Relaxed structures: LiMgH2

In LiMgH2 at 10 GPa, every H atom was replaced by O, F or Cl. Each began in the structure of LiMgH2, and the atoms and the lattice relaxed at 10 GPa within its symmetry.

LiMgH2 (P4/mmm), at 10 GPa, relaxed in PBEsol (VASP):
{"group": "P4/mmm", "cell": {"a": 3.594, "c": 2.952}, "sites": [["H", "2e", 0, 0.5, 0.5], ["Li", "1a", 0, 0, 0], ["Mg", "1d", 0.5, 0.5, 0.5]]}

LiMgH2 (P4/mmm), at 10 GPa, relaxed in r2SCAN+D3(BJ) (GPAW):
{"group": "P4/mmm", "cell": {"a": 3.559, "c": 3.006}, "sites": [["H", "2e", 0, 0.5, 0.5], ["Li", "1a", 0, 0, 0], ["Mg", "1d", 0.5, 0.5, 0.5]]}

LiMgO2 (P4/mmm), at 10 GPa, relaxed in PBEsol (VASP):
{"group": "P4/mmm", "cell": {"a": 3.791, "c": 2.601}, "sites": [["Li", "1a", 0, 0, 0], ["Mg", "1d", 0.5, 0.5, 0.5], ["O", "2e", 0, 0.5, 0.5]]}

LiMgO2 (P4/mmm), at 10 GPa, relaxed in r2SCAN+D3(BJ) (GPAW):
{"group": "P4/mmm", "cell": {"a": 3.791, "c": 2.564}, "sites": [["Li", "1a", 0, 0, 0], ["Mg", "1d", 0.5, 0.5, 0.5], ["O", "2e", 0, 0.5, 0.5]]}

LiMgF2 (P4/mmm), at 10 GPa, relaxed in PBEsol (VASP):
{"group": "P4/mmm", "cell": {"a": 3.842, "c": 3.074}, "sites": [["F", "2e", 0, 0.5, 0.5], ["Li", "1a", 0, 0, 0], ["Mg", "1d", 0.5, 0.5, 0.5]]}

LiMgF2 (P4/mmm), at 10 GPa, relaxed in r2SCAN+D3(BJ) (GPAW):
{"group": "P4/mmm", "cell": {"a": 3.817, "c": 3.054}, "sites": [["F", "2e", 0, 0.5, 0.5], ["Li", "1a", 0, 0, 0], ["Mg", "1d", 0.5, 0.5, 0.5]]}

LiMgCl2 (P4/mmm), at 10 GPa, relaxed in PBEsol (VASP):
{"group": "P4/mmm", "cell": {"a": 4.705, "c": 3.099}, "sites": [["Cl", "2e", 0, 0.5, 0.5], ["Li", "1a", 0, 0, 0], ["Mg", "1d", 0.5, 0.5, 0.5]]}

LiMgCl2 (P4/mmm), at 10 GPa, relaxed in r2SCAN+D3(BJ) (GPAW):
{"group": "P4/mmm", "cell": {"a": 4.705, "c": 3.127}, "sites": [["Cl", "2e", 0, 0.5, 0.5], ["Li", "1a", 0, 0, 0], ["Mg", "1d", 0.5, 0.5, 0.5]]}
